Computed properties of VCo5Al2 (R-3m)

This crystal was built from VMn5Al2 (R-3m) by replacing Mn by Co.

PBEsol: plane-wave DFT (our DFT code), gave the structure
HSE06: hybrid DFT (our DFT code), at the PBEsol geometry
MACE-MPA-0: machine-learned potential, relaxed for itself
HISS: hybrid DFT (our DFT code), at the PBEsol geometry

Computing times, on virtual CPUs of a shared Intel Xeon server
Method | k-points | One run
PBEsol (our DFT code) | 11×11×11 | 2.5 min on 1 CPU
r2SCAN (our DFT code) | 11×11×11 | 3.2 min on 1 CPU
HSE06 (our DFT code) | 9×9×9 | 77 s on 16 CPUs
HISS (our DFT code) | 9×9×9 | 69 s on 16 CPUs
MACE-MPA-0 | n/a | under 1 s on 1 CPU
PBEsol+DMFT (w2dynamics) | 10×10×10 | not given
One run is the wall time to compute the 8-atom cell from scratch, at fixed geometry with those k-points, plus any analysis of its bands, orbitals and charges, which differs between methods. DMFT's k-points and times are for primitive cells, which can have fewer atoms, and one run covers its bands and all the iterations of its loop.

HSE06 tends to make a metal's bands too wide and its moments too large, so a GGA is often nearer to measurement. HISS tends to make a metal's bands too wide and its moments too large, so a GGA is often nearer to measurement. HISS is a doubly range-separated hybrid on PBE, with exact exchange only at middle range. The density of states is a broadened average over interpolated bands, and can be 20% or more from the value at the Fermi level itself. Bulk VCo5Al2 was computed with one antiparallel order, which can lower its symmetry. At its relaxed geometry under PBEsol, the parallel order ends within 15 meV per magnetic atom, so the true order is left open. A review of the runs doubts the spin moment per atom, density of states and formation energy from BEEF-vdW (VASP), as the run may have ended in a false, metastable or unconverged electronic or spin state.

The crystal is trigonal, R-3m (No. 166, hexagonal axes), with a = 3.985 Å, c = 19.524 Å. Its sites are Al 6c (0, 0, 0.2477); V 3a (0, 0, 0); Co 3b (0, 0, 1/2), 6c (0, 0, 0.1236), 6c (0, 0, 0.3733).

Property | Method and value
Formation energy (eV/atom) | MACE-MPA-0 gives −0.326
Spin moment per atom (μB) | HSE06 gives 0.28, HISS gives 0.32
Volume per atom (Å³) | MACE-MPA-0 gives 11.62
Bulk modulus (GPa) | MACE-MPA-0 gives 207
Density of states at E_F (states/eV per atom) | HSE06 gives 0.29, HISS gives 0.33

BEEF-vdW in the program VASP disagrees on the density of states at E_F, giving 1.53 states/eV per atom. Dynamical mean-field theory (PBEsol+DMFT in w2dynamics; U = 7.3 eV and J = 0.88 eV on Co d; U = 4.9 eV and J = 0.64 eV on V d) describes the paramagnet at 600 K. Such results depend on U and J. The paramagnet is a metal whose quasiparticles are damped, so its mass enhancement is rough. It has a mass enhancement of 3.6 and unscreened d moments of up to 1.4 μB.

At 0 K, MACE-MPA-0 finds no imaginary vibration in a supercell of 64 atoms.